Trigonal HfTi3MoC5 from first principles

HfTi3MoC5 was built from HfTi3CrC5 (R3m; itself made from Ti4CrC5 by substitution) by replacing Cr by Mo.

Method
The geometry is from r2SCAN (VASP, 520 eV cutoff) under symmetry constraints. Single-point runs followed with the hybrid HSE06 (VASP). Values from PBEsol (VASP) and the machine-learned potential PET-OMat-S follow a separate relaxation.

Computing times, on virtual CPUs of a shared Intel Xeon server
Method | k-points | One run
r2SCAN (VASP) | 11×11×11 | 3.2 min on 6 CPUs
PBEsol (VASP) | 11×11×11 | 77 s on 12 CPUs
MS2 (VASP) | 11×11×11 | 4.5 min on 4 CPUs
OFR2 (VASP) | 11×11×11 | 2.2 min on 6 CPUs
HSE06 (VASP) | 10×10×10 | 2.7 h on 16 CPUs
PET-OMat-S | n/a | under 1 s on 1 CPU
One run is the wall time to compute the 10-atom cell from scratch, at fixed geometry with those k-points, plus any analysis of its bands, orbitals and charges, which differs between methods. HSE06 (VASP) takes its exact exchange from every second k-point along each axis.

The formation energy's elemental references include diamond-cubic C. HSE06 tends to make a metal's bands too wide and its moments too large, so a GGA is often nearer to measurement. The density of states is a broadened average over interpolated bands, and can be 20% or more from the value at the Fermi level itself.

Structure
{"space_group": "R3m (No. 160, hexagonal axes)", "abc_angstrom": [3.109, 3.109, 38.155], "angles": [90, 90, 120], "sites": [["C", "3a", 0, 0, 0.0972], ["C", "3a", 0, 0, 0.9015], ["C", "3a", 0, 0, 0.5027], ["C", "3a", 0, 0, 0.6987], ["C", "3a", 0, 0, 0.2999], ["Ti", "3a", 0, 0, 0.6004], ["Ti", "3a", 0, 0, 0.202], ["Ti", "3a", 0, 0, 0.3981], ["Mo", "3a", 0, 0, 0.9993], ["Hf", "3a", 0, 0, 0.8002]]}

Properties
Formation energy (eV/atom): r2SCAN gives −0.861, PBEsol gives −0.759, PET-OMat-S gives −0.728
Volume per atom (Å³): r2SCAN gives 10.64, PBEsol gives 10.40, PET-OMat-S gives 10.67
Bulk modulus (GPa): PET-OMat-S gives 264
Density of states at E_F (states/eV per atom): r2SCAN gives 0.24, HSE06 gives 0.16, PBEsol gives 0.27

It has no band gap in r2SCAN, and the states at the Fermi level are mainly Ti d, Mo d and C p. It has none in HSE06 either.

Stability
At 0 K, PET-OMat-S finds no imaginary vibration in a supercell of 40 atoms.